Relaxed structures: GeC

Hydrostatic pressure was applied to GeC. The atoms and the lattice relaxed at each pressure.

GeC (P3m1), at 2 GPa, relaxed in HSE06:
{"group": "P3m1", "cell": {"a": 3.212, "c": 36.785}, "sites": [["C", "1a", 0, 0, 0.0535], ["C", "1a", 0, 0, 0.1965], ["C", "1a", 0, 0, 0.4108], ["C", "1a", 0, 0, 0.6248], ["C", "1a", 0, 0, 0.7678], ["C", "1b", "1/3", "2/3", 0.1252], ["C", "1b", "1/3", "2/3", 0.3392], ["C", "1b", "1/3", "2/3", 0.4822], ["C", "1b", "1/3", "2/3", 0.6965], ["C", "1b", "1/3", "2/3", 0.9108], ["C", "1c", "2/3", "1/3", 0.2678], ["C", "1c", "2/3", "1/3", 0.5535], ["C", "1c", "2/3", "1/3", 0.8392], ["C", "1c", "2/3", "1/3", 0.9822], ["Ge", "1a", 0, 0, 0.143], ["Ge", "1a", 0, 0, 0.3571], ["Ge", "1a", 0, 0, 0.5713], ["Ge", "1a", 0, 0, 0.7143], ["Ge", "1a", 0, 0, 0], ["Ge", "1b", "1/3", "2/3", 0.0714], ["Ge", "1b", "1/3", "2/3", 0.2857], ["Ge", "1b", "1/3", "2/3", 0.4286], ["Ge", "1b", "1/3", "2/3", 0.6428], ["Ge", "1b", "1/3", "2/3", 0.8571], ["Ge", "1c", "2/3", "1/3", 0.2143], ["Ge", "1c", "2/3", "1/3", 0.5], ["Ge", "1c", "2/3", "1/3", 0.7857], ["Ge", "1c", "2/3", "1/3", 0.9286]]}

GeC (P3m1), at 2 GPa, relaxed in PBEsol:
{"group": "P3m1", "cell": {"a": 3.214, "c": 36.816}, "sites": [["C", "1a", 0, 0, 0.0535], ["C", "1a", 0, 0, 0.1965], ["C", "1a", 0, 0, 0.4108], ["C", "1a", 0, 0, 0.6248], ["C", "1a", 0, 0, 0.7678], ["C", "1b", "1/3", "2/3", 0.1252], ["C", "1b", "1/3", "2/3", 0.3391], ["C", "1b", "1/3", "2/3", 0.4822], ["C", "1b", "1/3", "2/3", 0.6965], ["C", "1b", "1/3", "2/3", 0.9108], ["C", "1c", "2/3", "1/3", 0.2678], ["C", "1c", "2/3", "1/3", 0.5535], ["C", "1c", "2/3", "1/3", 0.8391], ["C", "1c", "2/3", "1/3", 0.9822], ["Ge", "1a", 0, 0, 0.143], ["Ge", "1a", 0, 0, 0.3571], ["Ge", "1a", 0, 0, 0.5713], ["Ge", "1a", 0, 0, 0.7143], ["Ge", "1a", 0, 0, 0], ["Ge", "1b", "1/3", "2/3", 0.0714], ["Ge", "1b", "1/3", "2/3", 0.2857], ["Ge", "1b", "1/3", "2/3", 0.4287], ["Ge", "1b", "1/3", "2/3", 0.6428], ["Ge", "1b", "1/3", "2/3", 0.8571], ["Ge", "1c", "2/3", "1/3", 0.2143], ["Ge", "1c", "2/3", "1/3", 0.5], ["Ge", "1c", "2/3", "1/3", 0.7857], ["Ge", "1c", "2/3", "1/3", 0.9287]]}

GeC (P3m1), at 2 GPa, relaxed in r2SCAN:
{"group": "P3m1", "cell": {"a": 3.216, "c": 36.845}, "sites": [["C", "1a", 0, 0, 0.0535], ["C", "1a", 0, 0, 0.1965], ["C", "1a", 0, 0, 0.4108], ["C", "1a", 0, 0, 0.6248], ["C", "1a", 0, 0, 0.7678], ["C", "1b", "1/3", "2/3", 0.1252], ["C", "1b", "1/3", "2/3", 0.3391], ["C", "1b", "1/3", "2/3", 0.4822], ["C", "1b", "1/3", "2/3", 0.6965], ["C", "1b", "1/3", "2/3", 0.9108], ["C", "1c", "2/3", "1/3", 0.2678], ["C", "1c", "2/3", "1/3", 0.5535], ["C", "1c", "2/3", "1/3", 0.8391], ["C", "1c", "2/3", "1/3", 0.9822], ["Ge", "1a", 0, 0, 0.143], ["Ge", "1a", 0, 0, 0.3571], ["Ge", "1a", 0, 0, 0.5713], ["Ge", "1a", 0, 0, 0.7143], ["Ge", "1a", 0, 0, 0], ["Ge", "1b", "1/3", "2/3", 0.0714], ["Ge", "1b", "1/3", "2/3", 0.2857], ["Ge", "1b", "1/3", "2/3", 0.4287], ["Ge", "1b", "1/3", "2/3", 0.6428], ["Ge", "1b", "1/3", "2/3", 0.8571], ["Ge", "1c", "2/3", "1/3", 0.2143], ["Ge", "1c", "2/3", "1/3", 0.5], ["Ge", "1c", "2/3", "1/3", 0.7857], ["Ge", "1c", "2/3", "1/3", 0.9287]]}

GeC (P3m1), at 4 GPa, relaxed in HSE06:
{"group": "P3m1", "cell": {"a": 3.202, "c": 36.668}, "sites": [["C", "1a", 0, 0, 0.0535], ["C", "1a", 0, 0, 0.1965], ["C", "1a", 0, 0, 0.4108], ["C", "1a", 0, 0, 0.6248], ["C", "1a", 0, 0, 0.7678], ["C", "1b", "1/3", "2/3", 0.1251], ["C", "1b", "1/3", "2/3", 0.3392], ["C", "1b", "1/3", "2/3", 0.4822], ["C", "1b", "1/3", "2/3", 0.6965], ["C", "1b", "1/3", "2/3", 0.9108], ["C", "1c", "2/3", "1/3", 0.2678], ["C", "1c", "2/3", "1/3", 0.5535], ["C", "1c", "2/3", "1/3", 0.8392], ["C", "1c", "2/3", "1/3", 0.9822], ["Ge", "1a", 0, 0, 0.143], ["Ge", "1a", 0, 0, 0.3571], ["Ge", "1a", 0, 0, 0.5713], ["Ge", "1a", 0, 0, 0.7143], ["Ge", "1a", 0, 0, 0], ["Ge", "1b", "1/3", "2/3", 0.0714], ["Ge", "1b", "1/3", "2/3", 0.2857], ["Ge", "1b", "1/3", "2/3", 0.4286], ["Ge", "1b", "1/3", "2/3", 0.6428], ["Ge", "1b", "1/3", "2/3", 0.8571], ["Ge", "1c", "2/3", "1/3", 0.2143], ["Ge", "1c", "2/3", "1/3", 0.5], ["Ge", "1c", "2/3", "1/3", 0.7857], ["Ge", "1c", "2/3", "1/3", 0.9286]]}

GeC (P3m1), at 4 GPa, relaxed in PBEsol:
{"group": "P3m1", "cell": {"a": 3.203, "c": 36.693}, "sites": [["C", "1a", 0, 0, 0.0535], ["C", "1a", 0, 0, 0.1965], ["C", "1a", 0, 0, 0.4108], ["C", "1a", 0, 0, 0.6248], ["C", "1a", 0, 0, 0.7678], ["C", "1b", "1/3", "2/3", 0.1252], ["C", "1b", "1/3", "2/3", 0.3391], ["C", "1b", "1/3", "2/3", 0.4822], ["C", "1b", "1/3", "2/3", 0.6965], ["C", "1b", "1/3", "2/3", 0.9108], ["C", "1c", "2/3", "1/3", 0.2678], ["C", "1c", "2/3", "1/3", 0.5535], ["C", "1c", "2/3", "1/3", 0.8391], ["C", "1c", "2/3", "1/3", 0.9822], ["Ge", "1a", 0, 0, 0.143], ["Ge", "1a", 0, 0, 0.3571], ["Ge", "1a", 0, 0, 0.5713], ["Ge", "1a", 0, 0, 0.7143], ["Ge", "1a", 0, 0, 0], ["Ge", "1b", "1/3", "2/3", 0.0714], ["Ge", "1b", "1/3", "2/3", 0.2857], ["Ge", "1b", "1/3", "2/3", 0.4287], ["Ge", "1b", "1/3", "2/3", 0.6428], ["Ge", "1b", "1/3", "2/3", 0.8571], ["Ge", "1c", "2/3", "1/3", 0.2143], ["Ge", "1c", "2/3", "1/3", 0.5], ["Ge", "1c", "2/3", "1/3", 0.7857], ["Ge", "1c", "2/3", "1/3", 0.9287]]}

GeC (P3m1), at 4 GPa, relaxed in r2SCAN:
{"group": "P3m1", "cell": {"a": 3.205, "c": 36.724}, "sites": [["C", "1a", 0, 0, 0.0535], ["C", "1a", 0, 0, 0.1965], ["C", "1a", 0, 0, 0.4108], ["C", "1a", 0, 0, 0.6248], ["C", "1a", 0, 0, 0.7678], ["C", "1b", "1/3", "2/3", 0.1252], ["C", "1b", "1/3", "2/3", 0.3391], ["C", "1b", "1/3", "2/3", 0.4822], ["C", "1b", "1/3", "2/3", 0.6965], ["C", "1b", "1/3", "2/3", 0.9108], ["C", "1c", "2/3", "1/3", 0.2678], ["C", "1c", "2/3", "1/3", 0.5535], ["C", "1c", "2/3", "1/3", 0.8391], ["C", "1c", "2/3", "1/3", 0.9822], ["Ge", "1a", 0, 0, 0.143], ["Ge", "1a", 0, 0, 0.3571], ["Ge", "1a", 0, 0, 0.5713], ["Ge", "1a", 0, 0, 0.7143], ["Ge", "1a", 0, 0, 0], ["Ge", "1b", "1/3", "2/3", 0.0714], ["Ge", "1b", "1/3", "2/3", 0.2857], ["Ge", "1b", "1/3", "2/3", 0.4287], ["Ge", "1b", "1/3", "2/3", 0.6428], ["Ge", "1b", "1/3", "2/3", 0.8571], ["Ge", "1c", "2/3", "1/3", 0.2143], ["Ge", "1c", "2/3", "1/3", 0.5], ["Ge", "1c", "2/3", "1/3", 0.7857], ["Ge", "1c", "2/3", "1/3", 0.9287]]}

GeC (P3m1), at 6 GPa, relaxed in HSE06:
{"group": "P3m1", "cell": {"a": 3.192, "c": 36.556}, "sites": [["C", "1a", 0, 0, 0.0535], ["C", "1a", 0, 0, 0.1965], ["C", "1a", 0, 0, 0.4108], ["C", "1a", 0, 0, 0.6248], ["C", "1a", 0, 0, 0.7678], ["C", "1b", "1/3", "2/3", 0.1251], ["C", "1b", "1/3", "2/3", 0.3392], ["C", "1b", "1/3", "2/3", 0.4822], ["C", "1b", "1/3", "2/3", 0.6965], ["C", "1b", "1/3", "2/3", 0.9108], ["C", "1c", "2/3", "1/3", 0.2678], ["C", "1c", "2/3", "1/3", 0.5535], ["C", "1c", "2/3", "1/3", 0.8392], ["C", "1c", "2/3", "1/3", 0.9822], ["Ge", "1a", 0, 0, 0.143], ["Ge", "1a", 0, 0, 0.3571], ["Ge", "1a", 0, 0, 0.5713], ["Ge", "1a", 0, 0, 0.7143], ["Ge", "1a", 0, 0, 0], ["Ge", "1b", "1/3", "2/3", 0.0714], ["Ge", "1b", "1/3", "2/3", 0.2857], ["Ge", "1b", "1/3", "2/3", 0.4286], ["Ge", "1b", "1/3", "2/3", 0.6428], ["Ge", "1b", "1/3", "2/3", 0.8571], ["Ge", "1c", "2/3", "1/3", 0.2143], ["Ge", "1c", "2/3", "1/3", 0.5], ["Ge", "1c", "2/3", "1/3", 0.7857], ["Ge", "1c", "2/3", "1/3", 0.9286]]}

GeC (P3m1), at 6 GPa, relaxed in PBEsol:
{"group": "P3m1", "cell": {"a": 3.193, "c": 36.575}, "sites": [["C", "1a", 0, 0, 0.0535], ["C", "1a", 0, 0, 0.1965], ["C", "1a", 0, 0, 0.4108], ["C", "1a", 0, 0, 0.6248], ["C", "1a", 0, 0, 0.7678], ["C", "1b", "1/3", "2/3", 0.1252], ["C", "1b", "1/3", "2/3", 0.3391], ["C", "1b", "1/3", "2/3", 0.4822], ["C", "1b", "1/3", "2/3", 0.6965], ["C", "1b", "1/3", "2/3", 0.9108], ["C", "1c", "2/3", "1/3", 0.2678], ["C", "1c", "2/3", "1/3", 0.5535], ["C", "1c", "2/3", "1/3", 0.8391], ["C", "1c", "2/3", "1/3", 0.9822], ["Ge", "1a", 0, 0, 0.143], ["Ge", "1a", 0, 0, 0.3571], ["Ge", "1a", 0, 0, 0.5713], ["Ge", "1a", 0, 0, 0.7143], ["Ge", "1a", 0, 0, 0], ["Ge", "1b", "1/3", "2/3", 0.0714], ["Ge", "1b", "1/3", "2/3", 0.2857], ["Ge", "1b", "1/3", "2/3", 0.4287], ["Ge", "1b", "1/3", "2/3", 0.6428], ["Ge", "1b", "1/3", "2/3", 0.8571], ["Ge", "1c", "2/3", "1/3", 0.2143], ["Ge", "1c", "2/3", "1/3", 0.5], ["Ge", "1c", "2/3", "1/3", 0.7857], ["Ge", "1c", "2/3", "1/3", 0.9287]]}

GeC (P3m1), at 6 GPa, relaxed in r2SCAN:
{"group": "P3m1", "cell": {"a": 3.195, "c": 36.608}, "sites": [["C", "1a", 0, 0, 0.0535], ["C", "1a", 0, 0, 0.1965], ["C", "1a", 0, 0, 0.4108], ["C", "1a", 0, 0, 0.6248], ["C", "1a", 0, 0, 0.7678], ["C", "1b", "1/3", "2/3", 0.1252], ["C", "1b", "1/3", "2/3", 0.3391], ["C", "1b", "1/3", "2/3", 0.4822], ["C", "1b", "1/3", "2/3", 0.6965], ["C", "1b", "1/3", "2/3", 0.9108], ["C", "1c", "2/3", "1/3", 0.2678], ["C", "1c", "2/3", "1/3", 0.5535], ["C", "1c", "2/3", "1/3", 0.8391], ["C", "1c", "2/3", "1/3", 0.9822], ["Ge", "1a", 0, 0, 0.143], ["Ge", "1a", 0, 0, 0.3571], ["Ge", "1a", 0, 0, 0.5713], ["Ge", "1a", 0, 0, 0.7143], ["Ge", "1a", 0, 0, 0], ["Ge", "1b", "1/3", "2/3", 0.0714], ["Ge", "1b", "1/3", "2/3", 0.2857], ["Ge", "1b", "1/3", "2/3", 0.4287], ["Ge", "1b", "1/3", "2/3", 0.6428], ["Ge", "1b", "1/3", "2/3", 0.8571], ["Ge", "1c", "2/3", "1/3", 0.2143], ["Ge", "1c", "2/3", "1/3", 0.5], ["Ge", "1c", "2/3", "1/3", 0.7857], ["Ge", "1c", "2/3", "1/3", 0.9287]]}
